Relaxed structures: GaAl3P4

The amount of Sn in GaAl3P4 was varied, by putting it in place of one Al atom (site 1 of 3) in cells of 32 and 16 atoms. In each cell the atoms and the lattice relaxed.

GaAl3P4 (Pmn21), relaxed in r2SCAN (VASP):
{"group": "Pmn2_1", "cell": {"a": 3.868, "b": 15.464, "c": 5.465}, "sites": [["Al", "2a", 0, 0.1878, 0.0001], ["Al", "2a", 0, 0.6871, 0.0003], ["Al", "2a", 0, 0.9374, 0], ["Ga", "2a", 0, 0.4379, 0.9999], ["P", "2a", 0, 0.0626, 0.75], ["P", "2a", 0, 0.3128, 0.7499], ["P", "2a", 0, 0.5624, 0.7496], ["P", "2a", 0, 0.8123, 0.7502]]}

GaAl3P4 (Pmn21), relaxed in PBEsol (VASP):
{"group": "Pmn2_1", "cell": {"a": 3.865, "b": 15.453, "c": 5.459}, "sites": [["Al", "2a", 0, 0.188, 0], ["Al", "2a", 0, 0.6868, 0.0003], ["Al", "2a", 0, 0.9374, 0], ["Ga", "2a", 0, 0.4382, 0], ["P", "2a", 0, 0.0627, 0.7502], ["P", "2a", 0, 0.3133, 0.7504], ["P", "2a", 0, 0.5621, 0.7487], ["P", "2a", 0, 0.8121, 0.7504]]}

Sn substituting for Al (site 1 of 3) in GaAl3P4 (Pmn21), 8.33% Sn, relaxed in r2SCAN (VASP):
32
Lattice="-3.8974 0 -5.4361 3.8974 0 -5.4361 0 -15.6784 0" pbc="T T T"
Sn 1.949 -14.697 -8.12
Al 1.949 -10.682 -8.141
Al 1.949 -3.037 -8.141
P 0 -10.746 -6.806
P 0.001 -6.86 -6.804
P 0 -2.971 -6.802
P -0.17 -14.696 -6.68
Al -0.003 -12.676 -5.44
Ga -0.001 -8.796 -5.441
Al 0 -4.922 -5.439
Al -0.003 -1.038 -5.439
P 1.949 -12.726 -4.085
P -1.949 -12.564 -4.12
P -1.949 -8.788 -4.09
P 1.949 -8.811 -4.084
P -1.949 -4.936 -4.09
P 1.949 -4.91 -4.083
P -1.949 -1.152 -4.118
P 1.949 -0.99 -4.085
Al 1.949 -14.698 -2.763
Al 1.949 -10.758 -2.726
Ga -1.949 -6.866 -2.727
Ga 1.949 -6.865 -2.723
Al 1.949 -2.959 -2.727
P 0 -10.746 -1.37
P -0.001 -6.86 -1.368
P 0 -2.971 -1.366
P 0.17 -14.697 -1.244
Al 0.003 -12.676 -0.004
Ga 0.001 -8.796 -0.005
Al 0 -4.922 -0.002
Al 0.003 -1.038 -0.003

Sn substituting for Al (site 1 of 3) in GaAl3P4 (Pmn21), 8.33% Sn, relaxed in PBEsol (VASP):
32
Lattice="-3.8933 0 -5.4167 3.8933 0 -5.4167 0 -15.695 0" pbc="T T T"
Sn 1.947 -14.714 -8.094
Al 1.947 -10.688 -8.11
Al 1.947 -3.046 -8.111
P -0.001 -10.747 -6.775
P 0.002 -6.872 -6.784
P -0.001 -2.978 -6.775
P -0.167 -14.711 -6.656
Al -0.001 -12.686 -5.423
Ga 0 -8.798 -5.42
Al 0 -4.933 -5.42
Al -0.001 -1.04 -5.423
P 1.947 -12.735 -4.068
P -1.947 -12.582 -4.1
P -1.947 -8.793 -4.079
P 1.947 -8.814 -4.072
P -1.947 -4.95 -4.072
P 1.947 -4.924 -4.064
P -1.947 -1.15 -4.1
P 1.947 -0.995 -4.069
Al 1.947 -14.713 -2.763
Al 1.947 -10.764 -2.717
Ga -1.947 -6.877 -2.717
Ga 1.947 -6.875 -2.712
Al 1.947 -2.967 -2.719
P 0.001 -10.747 -1.358
P -0.002 -6.872 -1.367
P 0.001 -2.978 -1.359
P 0.167 -14.711 -1.24
Al 0.001 -12.686 -0.007
Ga 0 -8.798 -0.003
Al 0 -4.933 -0.003
Al 0.001 -1.04 -0.006

Sn substituting for Al (site 1 of 3) in GaAl3P4 (Pmn21), 16.7% Sn, relaxed in r2SCAN (VASP):
16
Lattice="-3.8788 0 0 0 0.0006 -5.5188 0 -15.7783 0.0019" pbc="T T T"
P -1.939 -12.578 -4.191
P -1.939 -8.824 -4.154
P -1.939 -4.99 -4.156
P -1.939 -1.228 -4.194
Sn -1.939 -14.792 -2.815
Al -1.939 -10.714 -2.752
Ga -1.939 -6.91 -2.765
Al -1.939 -3.095 -2.758
P 0 -10.768 -1.396
P 0 -6.9 -1.391
P 0 -3.034 -1.4
P 0 -14.791 -1.11
Al 0 -12.677 -0.002
Ga 0 -8.824 -0.004
Al 0 -4.972 -0.004
Al 0 -1.126 -0.005

Sn substituting for Al (site 1 of 3) in GaAl3P4 (Pmn21), 16.7% Sn, relaxed in PBEsol (VASP):
16
Lattice="-3.8751 0 0 0 0.0005 -5.5116 0 -15.7404 0.0015" pbc="T T T"
P -1.938 -12.559 -4.181
P -1.938 -8.801 -4.155
P -1.938 -1.213 -4.184
P -1.938 -4.983 -4.148
Sn -1.938 -14.757 -2.815
Ga -1.938 -6.897 -2.762
Al -1.938 -3.087 -2.752
Al -1.938 -10.687 -2.745
P 0 -10.738 -1.389
P 0 -6.889 -1.395
P 0 -3.025 -1.395
P 0 -14.753 -1.119
Al 0 -12.649 -0.003
Ga 0 -8.802 -0.005
Al 0 -4.963 -0.004
Al 0 -1.117 -0.005
